Trigonal Ta4TeS7 from first principles

This crystal was modelled from MoS2 (R3m) by replacing 12.5% of the S by Te in an ordered pattern, then replacing Mo by Ta.

Method
The geometry is from r2SCAN+rVV10 (VASP, 450 eV cutoff) under symmetry constraints. Single-point runs followed with MS1 (VASP). Values from rev-vdW-DF2 (VASP) follow a separate relaxation.

Computing times, on virtual CPUs of a shared Intel Xeon server
Method | k-points | One run
r2SCAN+rVV10 (VASP) | 6×6×6 | 4.1 min on 8 CPUs
rev-vdW-DF2 (VASP) | 6×6×6 | 2.3 min on 8 CPUs
MS1 (VASP) | 6×6×6 | 4.4 min on 2 CPUs
HSE06 (VASP) | 4×4×4 | 31 min on 16 CPUs
One run is the wall time to compute the 12-atom cell from scratch, at fixed geometry with those k-points, plus any analysis of its bands, orbitals and charges, which differs between methods.

The formation energy's elemental references include the S8 molecule. MS1 is a meta-GGA “made simple”, with one fitted parameter. The density of states is a broadened average over interpolated bands, and can be 20% or more from the value at the Fermi level itself.

Structure
data_Ta4TeS7
_symmetry_space_group_name_H-M 'R3m'
_symmetry_Int_Tables_number 160
_cell_length_a 6.749
_cell_length_b 6.749
_cell_length_c 19.223
_cell_angle_alpha 90
_cell_angle_beta 90
_cell_angle_gamma 120
loop_
_atom_site_label
_atom_site_fract_x
_atom_site_fract_y
_atom_site_fract_z
Te1 0 0 0.2366
S1 0.5016 0.0031 0.2543
S2 0.3276 0.1638 0.0833
S3 0 0 0.4085
Ta1 0 0 0.0023
Ta2 0.5098 0.0196 0.0022

Properties
Method | Formation energy (eV/atom) | Volume per atom (Å³) | Density of states within 0.4 eV of E_F (states/eV per atom)
r2SCAN+rVV10 | −1.147 | 21.07 | 0.52
rev-vdW-DF2 | −1.079 | 20.54 | 0.65
MS1 | n/a | n/a | 0.57

It has no band gap in r2SCAN+rVV10, and the states at the Fermi level are mainly Ta d.